Monoclinic SnGeBi2Sb2Se8 from first principles

This crystal was derived from GeBiSbTe4 (P2; itself made from GeSb2Te4 by substitution) by replacing 50% of the Ge by Sn in an ordered pattern, then replacing Te by Se.

The geometry is from PBE (420 eV cutoff) under symmetry constraints. Values from the machine-learned potential MACE-MPA-0 follow a separate relaxation.

Computing times, on virtual CPUs of a shared Intel Xeon (Granite Rapids) server
Method | k-points | One run
PBE | 4×3×4 | 4.1 min on 2 CPUs
r2SCAN | 4×3×4 | 4.8 min on 6 CPUs
HSE06 | 2×2×2 | 2.8 min on 6 CPUs
MACE-MPA-0 | n/a | under 1 s on 1 CPU
One run is the wall time to compute the 14-atom cell from scratch, at fixed geometry with those k-points, plus any analysis of its bands, orbitals and charges, which differs between methods.

A machine-learned potential finds that this structure, once disturbed, distorts and gains at least 18 meV per atom. A review of the runs doubts the band gap from HSE06, as the step to a band edge, which was taken from another method's bands, may not hold here.

{"space_group": "P2 (No. 3)", "abc_angstrom": [7.084, 8.596, 7.097], "angles": [90, 109.35, 90], "sites": [["Sn", "1a", 0, 0.9828, 0], ["Ge", "1d", 0.5, 0.4816, 0.5], ["Sb", "1a", 0, 0.4771, 0], ["Sb", "1b", 0, 0.2268, 0.5], ["Se", "2e", 0.2434, 0.7516, 0.2549], ["Se", "2e", 0.7435, 0.0313, 0.2451], ["Se", "2e", 0.2577, 0.271, 0.2552], ["Se", "2e", 0.2382, 0.5164, 0.7365], ["Bi", "1d", 0.5, 0.9753, 0.5], ["Bi", "1c", 0.5, 0.7159, 0]]}

Sn has 6 Se at 2.85 to 3.25 Å; Ge has 6 Se at 2.70 to 3.10 Å; Bi has 6 Se at 2.75 to 3.37 Å.

At 0 K, MACE-MPA-0 finds it unstable, with imaginary vibration at the zone centre (down to 111i cm⁻¹).

Method | Formation energy (eV/atom) | Volume per atom (Å³)
PBE | −0.240 | 29.12
MACE-MPA-0 | −0.253 | 29.36

It has no band gap in PBE.